Computed properties of Si3GeSe3S (P1)

Si3GeSe3S was modelled from SiTe (Cmc21) by replacing 25% of the Si by Ge in an ordered pattern, then replacing Te by Se, then replacing 25% of the Se by S in an ordered pattern.

Our DFT code relaxed the cell in rVV10, with our DFT code's soft PAW datasets, plane waves to 420 eV, Gaussian smearing of 0.1 eV. A copy was also relaxed with r2SCAN+rVV10 (our DFT code) and BEEF-vdW (VASP).

Computing times, on virtual CPUs of a shared AMD EPYC server
Method | k-points | One run
rVV10 (our DFT code) | 7×7×5 | 2 min on 1 CPU
BEEF-vdW (VASP) | 7×7×5 | not given
r2SCAN+rVV10 (our DFT code) | 7×7×5 | 3.1 min on 1 CPU
HSE06 (our DFT code) | 7×7×5 | 6.7 min on 6 CPUs
One run is the wall time to compute the 8-atom cell from scratch, at fixed geometry with those k-points, plus any analysis of its bands, orbitals and charges, which differs between methods.

BEEF-vdW is a GGA with nonlocal correlation for dispersion forces, fitted with surface chemistry in mind. BEEF-vdW typically makes a semiconductor's gap 0.9 eV too narrow. The density of states is a broadened average over interpolated bands, and can be 20% or more from the value at the Fermi level itself. The geometry comes from the rVV10 functional, which tends to make lattice constants too large, by up to about 3%.

The crystal is triclinic (P1). Its primitive cell in extended XYZ format, in Å:
8
Lattice="-3.5508 0.0011 4.0601 3.5422 0.0046 4.052 1.7766 6.9229 0.0018" pbc="T T T"
Ge -0.004 0.59 5.873
Si -0.005 0.665 1.816
Si 1.813 6.234 3.792
Si -1.813 6.231 3.907
S 3.547 4.88 3.826
Se 0.001 4.722 3.835
Se 1.808 2.199 5.875
Se 1.728 2.192 1.766

Property | rVV10 | r2SCAN+rVV10 | BEEF-vdW
Band gap (eV) | 0.00 | 0.50 | 0.31
Volume per atom (Å³) | 24.89 | 24.30 | 27.01
Bulk modulus (GPa) | n/a | 29 | n/a
Density of states within 0.4 eV of E_F (states/eV per atom) | 0.07 | n/a | n/a
Shear modulus (GPa) | n/a | 20 | n/a

It has no band gap in rVV10.

At 0 K, rVV10 finds it unstable, with imaginary vibration at the zone centre (down to 32i cm⁻¹), though r2SCAN+rVV10 finds no imaginary vibration at the zone centre.